Relaxed structures: ScNbC2

In ScNbC2, every Sc atom was replaced by Mg, La or Er. Each began in the structure of ScNbC2, and the atoms and the lattice relaxed within its symmetry.

ScNbC2 (P4/mmm), relaxed in PBEsol (VASP):
{"group": "P4/mmm", "cell": {"a": 3.192, "c": 4.464}, "sites": [["C", "1a", 0, 0, 0], ["C", "1d", 0.5, 0.5, 0.5], ["Nb", "1b", 0, 0, 0.5], ["Sc", "1c", 0.5, 0.5, 0]]}

ScNbC2 (P4/mmm), relaxed in PBE (GPAW):
{"group": "P4/mmm", "cell": {"a": 3.216, "c": 4.498}, "sites": [["C", "1a", 0, 0, 0], ["C", "1d", 0.5, 0.5, 0.5], ["Nb", "1b", 0, 0, 0.5], ["Sc", "1c", 0.5, 0.5, 0]]}

MgNbC2 (P4/mmm), unstable to distortion according to a learned potential, relaxed in PBE (GPAW):
{"group": "P4/mmm", "cell": {"a": 3.191, "c": 4.459}, "sites": [["C", "1a", 0, 0, 0], ["C", "1d", 0.5, 0.5, 0.5], ["Mg", "1c", 0.5, 0.5, 0], ["Nb", "1b", 0, 0, 0.5]]}

MgNbC2 (P4/mmm), unstable to distortion according to a learned potential, relaxed in r2SCAN (VASP):
{"group": "P4/mmm", "cell": {"a": 3.187, "c": 4.447}, "sites": [["C", "1a", 0, 0, 0], ["C", "1d", 0.5, 0.5, 0.5], ["Mg", "1c", 0.5, 0.5, 0], ["Nb", "1b", 0, 0, 0.5]]}

LaNbC2 (P4/mmm), unstable to distortion according to a learned potential, relaxed in PBE (GPAW):
{"group": "P4/mmm", "cell": {"a": 3.478, "c": 4.943}, "sites": [["C", "1a", 0, 0, 0], ["C", "1d", 0.5, 0.5, 0.5], ["La", "1c", 0.5, 0.5, 0], ["Nb", "1b", 0, 0, 0.5]]}

LaNbC2 (P4/mmm), unstable to distortion according to a learned potential, relaxed in r2SCAN (VASP):
{"group": "P4/mmm", "cell": {"a": 3.477, "c": 4.948}, "sites": [["C", "1a", 0, 0, 0], ["C", "1d", 0.5, 0.5, 0.5], ["La", "1c", 0.5, 0.5, 0], ["Nb", "1b", 0, 0, 0.5]]}

LaNbC2 (P4/mmm), held on the lattice of ScNbC2, relaxed in PBEsol (VASP):
{"group": "P4/mmm", "cell": {"a": 3.192, "c": 4.464}, "sites": [["C", "1a", 0, 0, 0], ["C", "1d", 0.5, 0.5, 0.5], ["La", "1c", 0.5, 0.5, 0], ["Nb", "1b", 0, 0, 0.5]]}

LaNbC2 (P4/mmm), held on the lattice of ScNbC2, relaxed in PBE (GPAW):
{"group": "P4/mmm", "cell": {"a": 3.216, "c": 4.498}, "sites": [["C", "1a", 0, 0, 0], ["C", "1d", 0.5, 0.5, 0.5], ["La", "1c", 0.5, 0.5, 0], ["Nb", "1b", 0, 0, 0.5]]}

LaNbC2 (P4/mmm), held on the lattice of ScNbC2, relaxed in r2SCAN (VASP):
{"group": "P4/mmm", "cell": {"a": 3.222, "c": 4.5}, "sites": [["C", "1a", 0, 0, 0], ["C", "1d", 0.5, 0.5, 0.5], ["La", "1c", 0.5, 0.5, 0], ["Nb", "1b", 0, 0, 0.5]]}
